Relaxed structures: ScInN2

In ScInN2, one N atom in 18 (site 4 of 6) was replaced by C or O. All runs used one cell of 36 atoms, in which the atoms and the lattice relaxed.

C substituting for N (site 4 of 6) in ScInN2 (P3m1), 1 in 18, relaxed in PBEsol:
{"group": "P31m", "cell": {"a": 5.627, "c": 15.645}, "sites": [["C", "1a", 0, 0, 0.4127], ["In", "1a", 0, 0, 0.1656], ["In", "1a", 0, 0, 0.6698], ["In", "2b", "1/3", "2/3", 0.1651], ["In", "2b", "1/3", "2/3", 0.6706], ["In", "3c", 0, 0.6683, 0.4957], ["N", "1a", 0, 0, 0.9183], ["N", "2b", "1/3", "2/3", 0.4085], ["N", "2b", "1/3", "2/3", 0.9182], ["N", "3c", 0, 0.3333, 0.0772], ["N", "3c", 0, 0.3384, 0.5861], ["N", "3c", 0, 0.6666, 0.2509], ["N", "3c", 0, 0.6675, 0.7591], ["Sc", "3c", 0, 0.3332, 0.8359], ["Sc", "3c", 0, 0.3343, 0.3315], ["Sc", "3c", 0, 0.6669, 0.9997]]}

O substituting for N (site 4 of 6) in ScInN2 (P3m1), 1 in 18, spin-polarized, relaxed in PBEsol:
{"group": "P31m", "cell": {"a": 5.607, "c": 15.711}, "sites": [["In", "1a", 0, 0, 0.1635], ["In", "1a", 0, 0, 0.6723], ["In", "2b", "1/3", "2/3", 0.1627], ["In", "2b", "1/3", "2/3", 0.6734], ["In", "3c", 0, 0.6585, 0.5002], ["N", "1a", 0, 0, 0.918], ["N", "2b", "1/3", "2/3", 0.4106], ["N", "2b", "1/3", "2/3", 0.918], ["N", "3c", 0, 0.3278, 0.5814], ["N", "3c", 0, 0.3332, 0.0804], ["N", "3c", 0, 0.6663, 0.7556], ["N", "3c", 0, 0.6669, 0.255], ["O", "1a", 0, 0, 0.4056], ["Sc", "3c", 0, 0.3333, 0.8377], ["Sc", "3c", 0, 0.3399, 0.3286], ["Sc", "3c", 0, 0.6667, 0.9982]]}
